Relaxed structures: SrHfSb2

One point defect at a time was put into SrHfSb2: Sb vacancy; Hf vacancy. The perfect cell has 28 atoms. Its lattice was held, and the atoms relaxed.

A neutral Sb vacancy in SrHfSb2 (R-3m), 28-atom cell, relaxed in r2SCAN (VASP):
{"group": "R3", "cell": {"a": 11.345, "c": 22.665}, "sites": [["Hf", "3a", 0, 0, 0.9265], ["Hf", "9b", 0.0415, 0.2353, 0.5946], ["Hf", "9b", 0.1255, 0.7184, 0.9327], ["Sb", "3a", 0, 0, 0.6653], ["Sb", "9b", 0.0455, 0.2321, 0.3292], ["Sb", "9b", 0.0508, 0.2409, 0.8572], ["Sb", "9b", 0.1409, 0.7125, 0.191], ["Sb", "9b", 0.1509, 0.7203, 0.6675], ["Sr", "3a", 0, 0, 0.4282], ["Sr", "9b", 0.0514, 0.242, 0.0962], ["Sr", "9b", 0.1449, 0.716, 0.4279]]}

A neutral Sb vacancy in SrHfSb2 (R-3m), 28-atom cell, relaxed in PBEsol (VASP):
{"group": "R3", "cell": {"a": 11.147, "c": 22.536}, "sites": [["Hf", "3a", 0, 0, 0.6454], ["Hf", "9b", 0.0529, 0.7896, 0.3049], ["Hf", "9b", 0.1376, 0.4316, 0.6435], ["Sb", "3a", 0, 0, 0.9059], ["Sb", "9b", 0.0438, 0.8064, 0.0475], ["Sb", "9b", 0.0565, 0.8208, 0.5696], ["Sb", "9b", 0.1433, 0.4252, 0.382], ["Sb", "9b", 0.1483, 0.4361, 0.9083], ["Sr", "3a", 0, 0, 0.1426], ["Sr", "9b", 0.0492, 0.8119, 0.8107], ["Sr", "9b", 0.1429, 0.4219, 0.1422]]}

A neutral Hf vacancy in SrHfSb2 (R-3m), 28-atom cell, relaxed in r2SCAN (VASP):
{"group": "R-3", "cell": {"a": 11.345, "c": 22.665}, "sites": [["Hf", "18f", 0.0497, 0.2386, 0.1664], ["Sb", "6c", 0, 0, 0.2378], ["Sb", "18f", 0.0485, 0.2436, 0.4328], ["Sb", "18f", 0.0504, 0.2403, 0.9039], ["Sr", "3a", 0, 0, 0], ["Sr", "18f", 0.0484, 0.2353, 0.6637]]}

A neutral Hf vacancy in SrHfSb2 (R-3m), 28-atom cell, relaxed in PBEsol (VASP):
{"group": "R-3", "cell": {"a": 11.147, "c": 22.536}, "sites": [["Hf", "18f", 0.0501, 0.8128, 0.6665], ["Sb", "6c", 0, 0, 0.2611], ["Sb", "18f", 0.0456, 0.8092, 0.9341], ["Sb", "18f", 0.0515, 0.8101, 0.4044], ["Sr", "3b", 0, 0, 0.5], ["Sr", "18f", 0.0456, 0.8096, 0.1644]]}
